Relaxed structures: HfSe

In HfSe, a fraction x of the Se atoms was replaced by Te. Every composition used one cell of 8 atoms with 4 of these sites, and the atoms and the lattice relaxed.

HfSe (I41md), relaxed in r2SCAN (VASP):
{"group": "I4_1md", "cell": {"a": 3.543, "c": 12.265}, "sites": [["Hf", "4a", 0, 0, 0], ["Se", "4a", 0, 0, 0.417]]}

HfSe (I41md), relaxed in PBEsol (VASP):
{"group": "I4_1md", "cell": {"a": 3.517, "c": 12.147}, "sites": [["Hf", "4a", 0, 0, 0], ["Se", "4a", 0, 0, 0.417]]}

HfSe (I41md), relaxed in mBEEF (VASP):
{"group": "I4_1md", "cell": {"a": 3.515, "c": 12.186}, "sites": [["Hf", "4a", 0, 0, 0.0001], ["Se", "4a", 0, 0, 0.4169]]}

Hf4TeSe3 (C2), relaxed in r2SCAN (VASP):
{"group": "C2", "cell": {"a": 5.103, "b": 12.502, "c": 5.101, "beta": 90.26}, "sites": [["Hf", "2a", 0, 0.0042, 0], ["Hf", "2b", 0, 0.5054, 0.5], ["Hf", "4c", 0.2411, 0.7457, 0.258], ["Se", "2b", 0, 0.9184, 0.5], ["Se", "4c", 0.2463, 0.1674, 0.2483], ["Te", "2a", 0, 0.4138, 0]]}

Hf4TeSe3 (C2), relaxed in PBEsol (VASP):
{"group": "C2", "cell": {"a": 5.065, "b": 12.368, "c": 5.063, "beta": 90.33}, "sites": [["Hf", "2a", 0, 0.004, 0], ["Hf", "2b", 0, 0.5053, 0.5], ["Hf", "4c", 0.2404, 0.7457, 0.2587], ["Se", "2b", 0, 0.9186, 0.5], ["Se", "4c", 0.2458, 0.1676, 0.2475], ["Te", "2a", 0, 0.4136, 0]]}

Hf4TeSe3 (C2), relaxed in mBEEF (VASP):
{"group": "C2", "cell": {"a": 5.056, "b": 12.401, "c": 5.055, "beta": 90.29}, "sites": [["Hf", "2a", 0, 0.0039, 0], ["Hf", "2b", 0, 0.5051, 0.5], ["Hf", "4c", 0.2415, 0.746, 0.2577], ["Se", "2b", 0, 0.9183, 0.5], ["Se", "4c", 0.2461, 0.1674, 0.2481], ["Te", "2a", 0, 0.4138, 0]]}

Hf2TeSe (Pc), relaxed in r2SCAN (VASP):
{"group": "Pc", "cell": {"a": 5.201, "b": 5.194, "c": 6.851, "beta": 112.27}, "sites": [["Hf", "2a", 0.5132, 0.1185, 0.0027], ["Hf", "2a", 0.9904, 0.3637, 0.4988], ["Se", "2a", 0.9215, 0.1264, 0.8372], ["Te", "2a", 0.4089, 0.3777, 0.3293]]}

Hf2TeSe (Pc), relaxed in PBEsol (VASP):
{"group": "Pc", "cell": {"a": 5.163, "b": 5.156, "c": 6.777, "beta": 112.34}, "sites": [["Hf", "2a", 0.5139, 0.1177, 0.0027], ["Hf", "2a", 0.9893, 0.3629, 0.4984], ["Se", "2a", 0.9227, 0.1276, 0.8379], ["Te", "2a", 0.4081, 0.3784, 0.3291]]}

Hf2TeSe (Pc), relaxed in mBEEF (VASP):
{"group": "Pc", "cell": {"a": 5.15, "b": 5.143, "c": 6.785, "beta": 112.19}, "sites": [["Hf", "2a", 0.5124, 0.1181, 0.0027], ["Hf", "2a", 0.9905, 0.3645, 0.4987], ["Se", "2a", 0.922, 0.1265, 0.8373], ["Te", "2a", 0.409, 0.3784, 0.3292]]}

Hf4Te3Se (C2), relaxed in PBEsol (VASP):
{"group": "C2", "cell": {"a": 5.235, "b": 12.741, "c": 5.231, "beta": 90.01}, "sites": [["Hf", "2a", 0, 0.0029, 0], ["Hf", "2b", 0, 0.5056, 0.5], ["Hf", "4c", 0.239, 0.7454, 0.7594], ["Se", "2a", 0, 0.5808, 0], ["Te", "2b", 0, 0.0847, 0.5], ["Te", "4c", 0.244, 0.3336, 0.7461]]}

Hf4Te3Se (C2), relaxed in mBEEF (VASP):
{"group": "C2", "cell": {"a": 5.218, "b": 12.762, "c": 5.213, "beta": 90.03}, "sites": [["Hf", "2a", 0, 0.0051, 0], ["Hf", "2b", 0, 0.5027, 0.5], ["Hf", "4c", 0.2403, 0.2455, 0.2583], ["Se", "2b", 0, 0.0811, 0.5], ["Te", "2a", 0, 0.5846, 0], ["Te", "4c", 0.2448, 0.8338, 0.2466]]}

HfTe (I41md), relaxed in mBEEF (VASP):
{"group": "I4_1md", "cell": {"a": 3.74, "c": 12.916}, "sites": [["Hf", "4a", 0, 0, 0.0001], ["Te", "4a", 0, 0, 0.4169]]}
